Crystal record: Y3AlN (Cmcm)

The starting structure is a calculated one from the Alexandria database (agm002164214).

We optimised the atoms and lattice with plane-wave r2SCAN in our DFT code, keeping the symmetry. We then ran the hybrid HSE06 (our DFT code) on the result. For comparison we relaxed it with PBEsol (our DFT code) and the machine-learned potential PET-MAD-S 1.6.

Computing times, on virtual CPUs of a shared AMD EPYC server
Method | k-points | One run
r2SCAN (our DFT code) | 9×9×3 | 58 s on 1 CPU
r2SCAN (VASP) | 9×9×3 | not given
PBEsol (our DFT code) | 9×9×3 | 34 s on 1 CPU
r2SCAN+SOC (our DFT code) | 9×9×3 | 92 s on 2 CPUs
HSE06 (our DFT code) | 9×9×3 | 1.8 min on 8 CPUs
HSEsol (our DFT code) | 9×9×3 | 69 s on 8 CPUs
PET-MAD-S 1.6 | n/a | under 1 s on 1 CPU
One run is the wall time to compute the 10-atom cell from scratch, at fixed geometry with those k-points, plus any analysis of its bands, orbitals and charges, which differs between methods.

HSE06 tends to make a metal's bands too wide and its moments too large, so a GGA is often nearer to measurement. The density of states is a broadened average over interpolated bands, and can be 20% or more from the value at the Fermi level itself.

The crystal is orthorhombic (Cmcm). Its primitive cell in fractional coordinates:
a, b, c = 6.612, 6.612, 9.641 Å; α, β, γ = 90°, 90°, 148.4°
N 0 0 0
N 0 0 0.5
Al 0.2559 0.7441 0.25
Al 0.7441 0.2559 0.75
Y 0.9563 0.0437 0.25
Y 0.0437 0.9563 0.75
Y 0.6239 0.3761 0.0438
Y 0.3761 0.6239 0.9562
Y 0.3761 0.6239 0.5438
Y 0.6239 0.3761 0.4562

Property | r2SCAN | HSE06 | PBEsol | PET-MAD-S 1.6
Formation energy (eV/atom) | −0.967 | n/a | −0.912 | −0.981
Volume per atom (Å³) | 22.08 | n/a | 21.25 | 22.17
Bulk modulus (GPa) | n/a | n/a | 81 | 69
Density of states within 0.4 eV of E_F (states/eV per atom) | 0.67 | 0.55 | 0.73 | n/a
Shear modulus (GPa) | n/a | n/a | 51 | 49
Debye temperature from elasticity (K) | n/a | n/a | 387 | 383

It has no band gap in r2SCAN, and the states at the Fermi level are mainly Y d. It has none in HSE06 or HSEsol either.

At 0 K, PBEsol finds no imaginary vibration at the zone centre.